Cu4H2IBr (P3m1)

This crystal was derived from Cu2HCl (P3m1; itself made from CuCl by substitution) by replacing Cl by Br, then making a 1 + 1 superlattice of Br and I (0001) planes (on the ordered crystal's own axes).

r2SCAN: meta-GGA DFT (VASP), gave the structure
G0W0@PBE: many-body GW (VASP), at the r2SCAN geometry
PBEsol: plane-wave DFT (Quantum ESPRESSO), relaxed for itself

Computing times, on virtual CPUs of a shared Intel Xeon server
Method | k-points | One run
r2SCAN (VASP) | 8×8×2 | not given
r2SCAN (GPAW) | 8×8×2 | 4.7 min on 8 CPUs
PBEsol (Quantum ESPRESSO) | 8×8×2 | not given
rSCAN (GPAW) | 8×8×2 | 2.3 min on 2 CPUs
HSE06 (PySCF) | 5×5×1 | not given
G0W0@PBE (VASP) | 4×4×1 | not given
One run is the wall time to compute the 8-atom cell from scratch, at fixed geometry with those k-points, plus any analysis of its bands, orbitals and charges, which differs between methods.

A machine-learned potential finds that this structure, once disturbed, distorts and gains at least 125 meV per atom. The G0W0@PBE gap is rough, as its k-mesh is coarse. Spin-orbit coupling is left out of the properties listed below, though the crystal holds I. The formation energy's elemental references include the Br2 molecule and the I2 molecule.

The crystal is trigonal (P3m1). Its primitive cell in extended XYZ format, in Å:
8
Lattice="3.6572 0 0 -1.8286 3.1672 0 0 0 11.1005" pbc="T T T"
H 0 2.111 0.038
H 0 2.111 5.76
I 0 0 2.635
Br 0 0 8.181
Cu 0 0 11.1
Cu 0 0 5.658
Cu 0 2.111 4.213
Cu 0 2.111 9.593

Band gap (eV): r2SCAN gives 0.75, G0W0@PBE gives 1.10, PBEsol gives 0.15
Formation energy (eV/atom): r2SCAN gives 0.066, PBEsol gives 0.082
Volume per atom (Å³): r2SCAN gives 16.07, PBEsol gives 15.24
Harmonic-mean electron mass (m_e): r2SCAN gives 0.441
Harmonic-mean hole mass (m_e): r2SCAN gives 0.66

In r2SCAN the gap is indirect; the valence edge is mainly I p and Cu d; the conduction edge is mainly Cu s and Cu d.

At 0 K, the machine-learned potential PET-OMat-S finds it unstable, with imaginary vibration at the zone centre (down to 237i cm⁻¹). In r2SCAN it is unstable against its elements.